Relaxed structures: CdHg3SeTe3

In CdHg3SeTe3, a fraction x of the Hg atoms was replaced by Zn. Every composition used one cell of 8 atoms with 3 of these sites, and the atoms and the lattice relaxed.

CdHg3SeTe3 (R3m), relaxed in N12 (VASP):
{"group": "R3m", "cell": {"a": 9.132, "c": 11.202}, "sites": [["Cd", "3a", 0, 0, 0.9866], ["Hg", "9b", 0.1698, 0.3395, 0.3374], ["Se", "3a", 0, 0, 0.7486], ["Te", "9b", 0.0038, 0.5019, 0.7509]]}

CdHg3SeTe3 (R3m), relaxed in HISS (our DFT code):
{"group": "R3m", "cell": {"a": 9.07, "c": 11.135}, "sites": [["Cd", "3a", 0, 0, 0.9857], ["Hg", "9b", 0.1695, 0.3391, 0.3376], ["Se", "3a", 0, 0, 0.747], ["Te", "9b", 0.003, 0.5015, 0.7515]]}

CdHg3SeTe3 (R3m), relaxed in optB88-vdW (CP2K):
{"group": "R3m", "cell": {"a": 9.302, "c": 11.436}, "sites": [["Cd", "3a", 0, 0, 0.9794], ["Hg", "9b", 0.1684, 0.3369, 0.3401], ["Se", "3a", 0, 0, 0.744], ["Te", "9b", 0.0077, 0.5038, 0.7521]]}

CdZnHg2SeTe3 (Cm), relaxed in PBEsol (our DFT code):
{"group": "Cm", "cell": {"a": 8.9, "b": 8.912, "c": 6.285, "beta": 90.26}, "sites": [["Cd", "2a", 0.015, 0, 0.9931], ["Hg", "4b", 0.2525, 0.2503, 0.5082], ["Se", "2a", 0.2597, 0, 0.7546], ["Te", "2a", 0.2382, 0.5, 0.7727], ["Te", "4b", 0.4997, 0.2387, 0.2372], ["Zn", "2a", 0.4827, 0, 0.9889]]}

CdZnHg2SeTe3 (Cm), relaxed in N12 (VASP):
{"group": "Cm", "cell": {"a": 8.951, "b": 8.969, "c": 6.333, "beta": 90.15}, "sites": [["Cd", "2a", 0.4863, 0.5, 0.0063], ["Hg", "4b", 0.2467, 0.2492, 0.4925], ["Se", "2a", 0.2405, 0.5, 0.2432], ["Te", "2a", 0.2621, 0, 0.2274], ["Te", "4b", 0.4998, 0.2386, 0.7637], ["Zn", "2a", 0.0181, 0.5, 0.0108]]}

CdZnHg2SeTe3 (Cm), relaxed in HISS (our DFT code):
{"group": "Cm", "cell": {"a": 8.943, "b": 8.942, "c": 6.299, "beta": 90.3}, "sites": [["Cd", "2a", 0.486, 0.5, 0.008], ["Hg", "4b", 0.2485, 0.2513, 0.4926], ["Se", "2a", 0.2398, 0.5, 0.244], ["Te", "2a", 0.2608, 0, 0.2316], ["Te", "4b", 0.0008, 0.2602, 0.7605], ["Zn", "2a", 0.0149, 0.5, 0.0103]]}

CdZnHg2SeTe3 (Cm), relaxed in optB88-vdW (CP2K):
{"group": "Cm", "cell": {"a": 9.128, "b": 9.14, "c": 6.462, "beta": 90.32}, "sites": [["Cd", "2a", 0.0176, 0, 0.9933], ["Hg", "4b", 0.2512, 0.2508, 0.5085], ["Se", "2a", 0.2608, 0, 0.7551], ["Te", "2a", 0.2391, 0.5, 0.7751], ["Te", "4b", 0.4987, 0.2385, 0.2358], ["Zn", "2a", 0.4828, 0, 0.988]]}

CdZn2HgSeTe3 (Cm), relaxed in r2SCAN (our DFT code):
{"group": "Cm", "cell": {"a": 8.787, "b": 8.752, "c": 6.293, "beta": 90.24}, "sites": [["Cd", "2a", 0.4901, 0.5, 0.0177], ["Hg", "2a", 0.496, 0, 0.9981], ["Se", "2a", 0.2468, 0.5, 0.2698], ["Te", "2a", 0.2503, 0, 0.2762], ["Te", "4b", 0.0043, 0.2455, 0.7277], ["Zn", "4b", 0.2542, 0.2637, 0.4914]]}

CdZn2HgSeTe3 (Cm), relaxed in PBEsol (our DFT code):
{"group": "Cm", "cell": {"a": 8.718, "b": 8.687, "c": 6.228, "beta": 90.2}, "sites": [["Cd", "2a", 0.491, 0.5, 0.0165], ["Hg", "2a", 0.4982, 0, 0.0001], ["Se", "2a", 0.2469, 0.5, 0.2684], ["Te", "2a", 0.2501, 0, 0.2761], ["Te", "4b", 0.0036, 0.2459, 0.728], ["Zn", "4b", 0.2534, 0.2633, 0.4914]]}

CdZn2HgSeTe3 (Cm), relaxed in N12 (VASP):
{"group": "Cm", "cell": {"a": 8.764, "b": 8.733, "c": 6.258, "beta": 90.08}, "sites": [["Cd", "2a", 0.4923, 0.5, 0.0151], ["Hg", "2a", 0.4969, 0, 0.0003], ["Se", "2a", 0.2482, 0.5, 0.269], ["Te", "2a", 0.2492, 0, 0.2771], ["Te", "4b", 0.0032, 0.2461, 0.7276], ["Zn", "4b", 0.2535, 0.2638, 0.4916]]}

CdZn3SeTe3 (R3m), relaxed in N12 (VASP):
{"group": "R3m", "cell": {"a": 8.603, "c": 10.572}, "sites": [["Cd", "3a", 0, 0, 0.9911], ["Se", "3a", 0, 0, 0.7397], ["Te", "9b", 0.1731, 0.3463, 0.0872], ["Zn", "9b", 0.1728, 0.3455, 0.3359]]}

CdZn3SeTe3 (R3m), relaxed in HISS (our DFT code):
{"group": "R3m", "cell": {"a": 8.622, "c": 10.602}, "sites": [["Cd", "3a", 0, 0, 0.9899], ["Se", "3a", 0, 0, 0.7396], ["Te", "9b", 0.1726, 0.3452, 0.0873], ["Zn", "9b", 0.1727, 0.3453, 0.3362]]}
